Crystal record: CuBiTe2 (Pnma)

This crystal was built from CuBiS2 (Pnma) by replacing S by Te.

Method
We optimised the atoms and lattice with plane-wave PBEsol in VASP, keeping the symmetry. We then ran the hybrid HSE06+D3(BJ) (VASP) and PBE+U (GPAW; U = 5.0 eV on Cu 3d) on the result. For comparison we relaxed it with the machine-learned potential MACE-MPA-0.

Computing times, on virtual CPUs of a shared server
Method | k-points | One run
PBEsol (VASP) | 3×5×2 | not given
PBE+U (GPAW) | 3×5×2 | 3.1 min on 8 CPUs
r2SCAN+D3(BJ) (GPAW) | 3×5×2 | 16 min on 8 CPUs
HSE06+D3(BJ) (VASP) | 2×3×1 | not given
MACE-MPA-0 | n/a | under 1 s on 1 CPU
One run is the wall time to compute the 16-atom cell from scratch, at fixed geometry with those k-points, plus any analysis of its bands, orbitals and charges, which differs between methods.

The HSE06+D3(BJ) k-mesh misses a band edge, which was reached by a step of 0.46 eV along the PBEsol bands. Spin-orbit coupling is left out of the properties listed below, though the crystal holds Bi and Te.

Structure
The crystal is orthorhombic (Pnma). Its primitive cell in POSCAR format:
CuBiTe2
1.0
6.946 0 0
0 4.3694 0
0 0 15.3181
Te Cu Bi
8 4 4
Direct
0.0998 0.75 0.8286
0.9002 0.25 0.1714
0.5998 0.75 0.6714
0.4002 0.25 0.3286
0.6213 0.25 0.8962
0.8787 0.75 0.3962
0.1213 0.25 0.6038
0.3787 0.75 0.1038
0.7654 0.25 0.3267
0.2654 0.25 0.1733
0.2346 0.75 0.6733
0.7346 0.75 0.8267
0.2204 0.25 0.955
0.7796 0.75 0.045
0.7204 0.25 0.545
0.2796 0.75 0.455

Cu has 4 Te at 2.54 to 2.56 Å; Bi has 5 Te at 2.93 to 3.34 Å.

Properties
Band gap (eV): PBEsol gives 0.18, HSE06+D3(BJ) gives 0.59, PBE+U gives 0.51
Formation energy (eV/atom): PBEsol gives −0.094, MACE-MPA-0 gives −0.156
Volume per atom (Å³): PBEsol gives 29.06, MACE-MPA-0 gives 30.57
Bulk modulus (GPa): MACE-MPA-0 gives 38

Stability
At 0 K, MACE-MPA-0 finds no imaginary vibration in a supercell of 32 atoms.